SnSi2Ge3 (Cc)

This crystal was modelled from SnSi2Ge3 (Imm2; itself made from SiGe by substitution) by rearranging the Si and Sn atoms into a pattern of space group Cc.

Quantum ESPRESSO relaxed the cell in PBEsol, with PseudoDojo 0.4.1 norm-conserving PBEsol pseudopotentials, cutoffs of 80 Ry for the orbitals and 320 Ry for the density, and Gaussian smearing of 0.02 eV. That geometry also served for the hybrid HSE06@PBE (GPAW). A copy was also relaxed with the machine-learned potential PET-OMAD-S.

Computing times, on virtual CPUs of a shared server
Method | k-points | One run
PBEsol (Quantum ESPRESSO) | 5×5×4 | 5.6 min on 16 CPUs
LAK (VASP) | 5×5×4 | not given
HSE06@PBE (GPAW) | 3×3×2 | not given
PET-OMAD-S | n/a | under 1 s on 1 CPU
One run is the wall time to compute the 12-atom cell from scratch, at fixed geometry with those k-points, plus any analysis of its bands, orbitals and charges, which differs between methods.

The HSE06@PBE k-mesh misses a band edge, which was reached by a step of 0.33 eV along the PBEsol bands.

data_SnSi2Ge3
_symmetry_space_group_name_H-M 'Cc'
_symmetry_Int_Tables_number 9
_cell_length_a 6.999
_cell_length_b 12.144
_cell_length_c 6.991
_cell_angle_alpha 90
_cell_angle_beta 109.27
_cell_angle_gamma 90
loop_
_atom_site_label
_atom_site_fract_x
_atom_site_fract_y
_atom_site_fract_z
Si1 0.0813 0.7447 0.0003
Si2 0.0806 0.5828 0.4995
Sn1 0.0807 0.0857 0.9993
Ge1 0.215 0.7373 0.3679
Ge2 0.1832 0.4186 0.3647
Ge3 0.2209 0.0966 0.393

Method | Band gap (eV) | Formation energy (eV/atom) | Volume per atom (Å³) | Bulk modulus (GPa)
PBEsol | 0.35 | 0.038 | 23.37 | n/a
HSE06@PBE | 0.91 | n/a | n/a | n/a
PET-OMAD-S | n/a | 0.037 | 23.33 | 66

In PBEsol the gap is indirect; the valence edge is mainly Ge p and Si p; the conduction edge is mainly Si p, Ge s and Ge p.

At 0 K, PET-OMAD-S finds no imaginary vibration in a supercell of 24 atoms. In PBEsol it is unstable against its elements.